Orthorhombic Rb2NiI3Br2 from first principles

This crystal was modelled from Cs2NiBr5 (I4mm) by replacing Cs by Rb, then replacing 60% of the Br by I in an ordered pattern.

Method
r2SCAN: meta-GGA DFT (our DFT code), gave the structure
HSE06: hybrid DFT (VASP), at the r2SCAN geometry

Computing times, on virtual CPUs of a shared AMD EPYC server
Method | k-points | One run
r2SCAN (our DFT code) | 7×7×7 | 2.3 min on 4 CPUs
r2SCAN (our DFT code, second run) | 7×7×7 | 2.5 min on 2 CPUs
TASK (VASP) | 7×7×7 | not given
HSE12 (our DFT code) | 7×7×7 | 3.2 min on 16 CPUs
HSE06 (VASP) | 6×6×6 | not given
PBEsol+DMFT (w2dynamics) | 6×6×6 | not given
One run is the wall time to compute the 8-atom cell from scratch, at fixed geometry with those k-points, plus any analysis of its bands, orbitals and charges, which differs between methods. HSE06 (VASP) takes its exact exchange from every second k-point along each axis. DMFT's k-points and times are for primitive cells, which can have fewer atoms, and one run covers its bands and all the iterations of its loop.

r2SCAN tends to overstate a metal's moments. The formation energy's elemental references include the Br2 molecule and the I2 molecule. HSE06 tends to make a metal's bands too wide and its moments too large, so a GGA is often nearer to measurement. The density of states is a broadened average over interpolated bands, and can be 20% or more from the value at the Fermi level itself. Bulk Rb2NiI3Br2 was computed with parallel spins. At its relaxed geometry under PBEsol, the lower of two antiparallel starts ends within 15 meV per magnetic atom, so the true order is left open. That test may not hold for r2SCAN, which finds much larger moments.

Structure
The crystal is orthorhombic (Fmm2). Its primitive cell in POSCAR format:
Rb2NiI3Br2
1.0
-4.119 4.119 4.8631
4.119 -4.119 4.8631
3.9789 3.9789 -4.8631
Ni I Br Rb
1 3 2 2
Direct
0.7784 0.7784 0
0.0474 0.0474 0
0.9754 0.9754 0.4585
0.5169 0.5169 0.5415
0.9431 0.5327 0
0.5327 0.9431 0
0.4966 0.9966 0.5
0.9966 0.4966 0.5

Properties
Property | Method and value
Formation energy (eV/atom) | r2SCAN gives −1.197
Spin moment per atom (μB) | r2SCAN gives 0.13, HSE06 gives 0.12
Volume per atom (Å³) | r2SCAN gives 39.85
Density of states within 0.4 eV of E_F (states/eV per atom) | r2SCAN gives 0.20, HSE06 gives 0.15

It has no band gap in r2SCAN. It has none in HSE12 or HSE06 either. LDA in the program VASP disagrees on the density of states within 0.4 eV of E_F, giving 0.45 states/eV per atom. Local-orbital LDA in the program SIESTA disagrees on the density of states within 0.4 eV of E_F, giving 0.41 states/eV per atom. The hybrid HSE06 in our DFT code has no result, as it relaxes the crystal to another structure. Dynamical mean-field theory (PBEsol+DMFT in w2dynamics; U = 8.9 eV and J = 0.93 eV on Ni d; a static U of 3 eV on Br p and 3 eV on I p) describes the paramagnet at 600 K. Such results depend on U and J, and a gap is typically 0.6 eV off. The paramagnet is an insulator, whose states are 31% Ni d just below the gap and 22% just above. It has a gap of about 0.2 eV and unscreened d moments of up to 1.2 μB.

Stability
At 0 K, r2SCAN finds no imaginary vibration at the zone centre. Its r2SCAN energy of mixing from Rb2NiBr5 and Rb2NiI5 in the I4mm structure is +5 meV/atom.